Relaxed structures: Ca3WO6

Biaxial strain was applied to Ca3WO6 in the (100) plane. Positive strain is tensile. The atoms and the rest of the lattice relaxed, so that the only stress is the imposed one.

Ca3WO6 (P21/c), relaxed in HSE06:
{"group": "P2_1/c", "cell": {"a": 5.532, "b": 5.807, "c": 9.712, "beta": 124.49}, "sites": [["Ca", "2a", 0, 0, 0], ["Ca", "4e", 0.2265, 0.5565, 0.2426], ["O", "4e", 0.1685, 0.6755, 0.9507], ["O", "4e", 0.2606, 0.2268, 0.9277], ["O", "4e", 0.391, 0.5551, 0.7766], ["W", "2d", 0.5, 0, 0.5]]}

Ca3WO6 (P21/c), relaxed in PBEsol:
{"group": "P2_1/c", "cell": {"a": 5.499, "b": 5.793, "c": 9.651, "beta": 124.45}, "sites": [["Ca", "2a", 0, 0, 0], ["Ca", "4e", 0.2254, 0.5586, 0.2423], ["O", "4e", 0.1641, 0.676, 0.9494], ["O", "4e", 0.2586, 0.2244, 0.9263], ["O", "4e", 0.3919, 0.556, 0.7747], ["W", "2d", 0.5, 0, 0.5]]}

Ca3WO6 (P21/c), relaxed in r2SCAN+D3(BJ)-ATM:
{"group": "P2_1/c", "cell": {"a": 5.511, "b": 5.801, "c": 9.661, "beta": 124.46}, "sites": [["Ca", "2a", 0, 0, 0], ["Ca", "4e", 0.2266, 0.5592, 0.2434], ["O", "4e", 0.1649, 0.6754, 0.9493], ["O", "4e", 0.2612, 0.2244, 0.9281], ["O", "4e", 0.3912, 0.5543, 0.7749], ["W", "2d", 0.5, 0, 0.5]]}

Ca3WO6 (P21/c), relaxed in HSEsol+SOC:
{"group": "P2_1/c", "cell": {"a": 5.482, "b": 5.765, "c": 9.611, "beta": 124.46}, "sites": [["Ca", "2a", 0, 0, 0], ["Ca", "4e", 0.2259, 0.5578, 0.2425], ["O", "4e", 0.1669, 0.6757, 0.9502], ["O", "4e", 0.2597, 0.2261, 0.9272], ["O", "4e", 0.3912, 0.5555, 0.7757], ["W", "2d", 0.5, 0, 0.5]]}

Ca3WO6 (P21/c), -1.2% biaxial strain in the (100) plane, relaxed in HSE06:
{"group": "P2_1/c", "cell": {"a": 5.555, "b": 5.738, "c": 9.595, "beta": 124.07}, "sites": [["Ca", "2a", 0, 0, 0], ["Ca", "4e", 0.2268, 0.5556, 0.2419], ["O", "4e", 0.1699, 0.6755, 0.9512], ["O", "4e", 0.2628, 0.2245, 0.9287], ["O", "4e", 0.3911, 0.5549, 0.7748], ["W", "2d", 0.5, 0, 0.5]]}

Ca3WO6 (P21/c), -1.2% biaxial strain in the (100) plane, relaxed in PBEsol:
{"group": "P2_1/c", "cell": {"a": 5.524, "b": 5.723, "c": 9.535, "beta": 124.03}, "sites": [["Ca", "2a", 0, 0, 0], ["Ca", "4e", 0.2253, 0.5578, 0.2415], ["O", "4e", 0.1658, 0.6761, 0.9498], ["O", "4e", 0.2603, 0.2224, 0.9271], ["O", "4e", 0.3922, 0.5558, 0.7729], ["W", "2d", 0.5, 0, 0.5]]}

Ca3WO6 (P21/c), -1.2% biaxial strain in the (100) plane, relaxed in r2SCAN:
{"group": "P2_1/c", "cell": {"a": 5.551, "b": 5.744, "c": 9.576, "beta": 124.05}, "sites": [["Ca", "2a", 0, 0, 0], ["Ca", "4e", 0.2264, 0.5576, 0.2422], ["O", "4e", 0.1674, 0.6755, 0.9501], ["O", "4e", 0.2627, 0.223, 0.9287], ["O", "4e", 0.3914, 0.5543, 0.7736], ["W", "2d", 0.5, 0, 0.5]]}

Ca3WO6 (P21/c), -1.2% biaxial strain in the (100) plane, relaxed in r2SCAN+D3(BJ)-ATM:
{"group": "P2_1/c", "cell": {"a": 5.537, "b": 5.731, "c": 9.545, "beta": 124.04}, "sites": [["Ca", "2a", 0, 0, 0], ["Ca", "4e", 0.2264, 0.5582, 0.2424], ["O", "4e", 0.1666, 0.6755, 0.9497], ["O", "4e", 0.263, 0.2223, 0.9289], ["O", "4e", 0.3915, 0.5541, 0.7732], ["W", "2d", 0.5, 0, 0.5]]}

Ca3WO6 (P21/c), +1.2% biaxial strain in the (100) plane, relaxed in HSE06:
{"group": "P2_1/c", "cell": {"a": 5.512, "b": 5.877, "c": 9.703, "beta": 123.83}, "sites": [["Ca", "2a", 0, 0, 0], ["Ca", "4e", 0.2601, 0.5577, 0.2432], ["O", "4e", 0.1654, 0.5547, 0.7782], ["O", "4e", 0.2674, 0.1754, 0.5502], ["O", "4e", 0.4042, 0.729, 0.5727], ["W", "2d", 0.5, 0, 0.5]]}

Ca3WO6 (P21/c), +1.2% biaxial strain in the (100) plane, relaxed in PBEsol:
{"group": "P2_1/c", "cell": {"a": 5.479, "b": 5.862, "c": 9.649, "beta": 123.85}, "sites": [["Ca", "2a", 0, 0, 0], ["Ca", "4e", 0.2605, 0.5595, 0.2431], ["O", "4e", 0.1611, 0.5557, 0.7763], ["O", "4e", 0.265, 0.1758, 0.5513], ["O", "4e", 0.4051, 0.7264, 0.574], ["W", "2d", 0.5, 0, 0.5]]}

Ca3WO6 (P21/c), +1.2% biaxial strain in the (100) plane, relaxed in r2SCAN:
{"group": "P2_1/c", "cell": {"a": 5.505, "b": 5.884, "c": 9.69, "beta": 123.87}, "sites": [["Ca", "2a", 0, 0, 0], ["Ca", "4e", 0.2614, 0.5598, 0.244], ["O", "4e", 0.163, 0.5542, 0.777], ["O", "4e", 0.2666, 0.1754, 0.5513], ["O", "4e", 0.4042, 0.7272, 0.5725], ["W", "2d", 0.5, 0, 0.5]]}

Ca3WO6 (P21/c), +1.2% biaxial strain in the (100) plane, relaxed in r2SCAN+D3(BJ)-ATM:
{"group": "P2_1/c", "cell": {"a": 5.49, "b": 5.871, "c": 9.662, "beta": 123.9}, "sites": [["Ca", "2a", 0, 0, 0], ["Ca", "4e", 0.2619, 0.5603, 0.2444], ["O", "4e", 0.1621, 0.554, 0.7765], ["O", "4e", 0.2663, 0.1752, 0.5516], ["O", "4e", 0.4043, 0.7263, 0.5723], ["W", "2d", 0.5, 0, 0.5]]}

Ca3WO6 (P21/c), +2.4% biaxial strain in the (100) plane, relaxed in HSE06:
{"group": "P2_1/c", "cell": {"a": 5.496, "b": 5.947, "c": 9.664, "beta": 122.87}, "sites": [["Ca", "2a", 0, 0, 0], ["Ca", "4e", 0.2615, 0.5592, 0.2437], ["O", "4e", 0.1684, 0.5537, 0.7797], ["O", "4e", 0.2682, 0.1754, 0.5514], ["O", "4e", 0.4027, 0.7313, 0.5727], ["W", "2d", 0.5, 0, 0.5]]}

Ca3WO6 (P21/c), +2.4% biaxial strain in the (100) plane, relaxed in PBEsol:
{"group": "P2_1/c", "cell": {"a": 5.459, "b": 5.932, "c": 9.606, "beta": 122.86}, "sites": [["Ca", "2a", 0, 0, 0], ["Ca", "4e", 0.2623, 0.5612, 0.2439], ["O", "4e", 0.1643, 0.5545, 0.7778], ["O", "4e", 0.2657, 0.1757, 0.5526], ["O", "4e", 0.4036, 0.7286, 0.574], ["W", "2d", 0.5, 0, 0.5]]}

Ca3WO6 (P21/c), +2.4% biaxial strain in the (100) plane, relaxed in r2SCAN:
{"group": "P2_1/c", "cell": {"a": 5.487, "b": 5.954, "c": 9.647, "beta": 122.89}, "sites": [["Ca", "2a", 0, 0, 0], ["Ca", "4e", 0.263, 0.5613, 0.2448], ["O", "4e", 0.1662, 0.5532, 0.7784], ["O", "4e", 0.2672, 0.1752, 0.5525], ["O", "4e", 0.4028, 0.7292, 0.5724], ["W", "2d", 0.5, 0, 0.5]]}

Ca3WO6 (P21/c), +2.4% biaxial strain in the (100) plane, relaxed in r2SCAN+D3(BJ)-ATM:
{"group": "P2_1/c", "cell": {"a": 5.471, "b": 5.94, "c": 9.618, "beta": 122.91}, "sites": [["Ca", "2a", 0, 0, 0], ["Ca", "4e", 0.2636, 0.5619, 0.2454], ["O", "4e", 0.1653, 0.5529, 0.778], ["O", "4e", 0.2669, 0.175, 0.5529], ["O", "4e", 0.4029, 0.7283, 0.5722], ["W", "2d", 0.5, 0, 0.5]]}

Ca3WO6 (P21/c), +2.4% biaxial strain in the (100) plane, relaxed in HSEsol+SOC:
{"group": "P2_1/c", "cell": {"a": 5.443, "b": 5.903, "c": 9.571, "beta": 122.92}, "sites": [["Ca", "2a", 0, 0, 0], ["Ca", "4e", 0.2623, 0.5605, 0.2442], ["O", "4e", 0.1668, 0.554, 0.7787], ["O", "4e", 0.2671, 0.1753, 0.5518], ["O", "4e", 0.403, 0.7302, 0.5731], ["W", "2d", 0.5, 0, 0.5]]}

Ca3WO6 (P21/c), +2.4% biaxial strain in the (100) plane, other dimensions held, relaxed in HSE06:
{"group": "P2_1/c", "cell": {"a": 5.574, "b": 5.947, "c": 9.778, "beta": 123.71}, "sites": [["Ca", "2a", 0, 0, 0], ["Ca", "4e", 0.2571, 0.5559, 0.2409], ["O", "4e", 0.1688, 0.556, 0.7796], ["O", "4e", 0.2675, 0.1751, 0.5483], ["O", "4e", 0.4042, 0.7327, 0.5735], ["W", "2d", 0.5, 0, 0.5]]}

Ca3WO6 (P21/c), +2.4% biaxial strain in the (100) plane, other dimensions held, relaxed in PBEsol:
{"group": "P2_1/c", "cell": {"a": 5.542, "b": 5.932, "c": 9.726, "beta": 123.75}, "sites": [["Ca", "2a", 0, 0, 0], ["Ca", "4e", 0.2574, 0.5576, 0.2408], ["O", "4e", 0.1646, 0.5568, 0.7776], ["O", "4e", 0.2651, 0.1755, 0.5494], ["O", "4e", 0.4049, 0.7301, 0.5748], ["W", "2d", 0.5, 0, 0.5]]}

Ca3WO6 (P21/c), +2.4% biaxial strain in the (100) plane, other dimensions held, relaxed in r2SCAN:
{"group": "P2_1/c", "cell": {"a": 5.569, "b": 5.954, "c": 9.769, "beta": 123.78}, "sites": [["Ca", "2a", 0, 0, 0], ["Ca", "4e", 0.2585, 0.5578, 0.242], ["O", "4e", 0.1664, 0.5553, 0.7783], ["O", "4e", 0.2669, 0.1751, 0.5495], ["O", "4e", 0.404, 0.7307, 0.5732], ["W", "2d", 0.5, 0, 0.5]]}

Ca3WO6 (P21/c), +2.4% biaxial strain in the (100) plane, other dimensions held, relaxed in r2SCAN+D3(BJ)-ATM:
{"group": "P2_1/c", "cell": {"a": 5.554, "b": 5.94, "c": 9.741, "beta": 123.81}, "sites": [["Ca", "2a", 0, 0, 0], ["Ca", "4e", 0.2593, 0.5585, 0.2426], ["O", "4e", 0.1653, 0.555, 0.7778], ["O", "4e", 0.267, 0.1751, 0.55], ["O", "4e", 0.404, 0.7299, 0.573], ["W", "2d", 0.5, 0, 0.5]]}
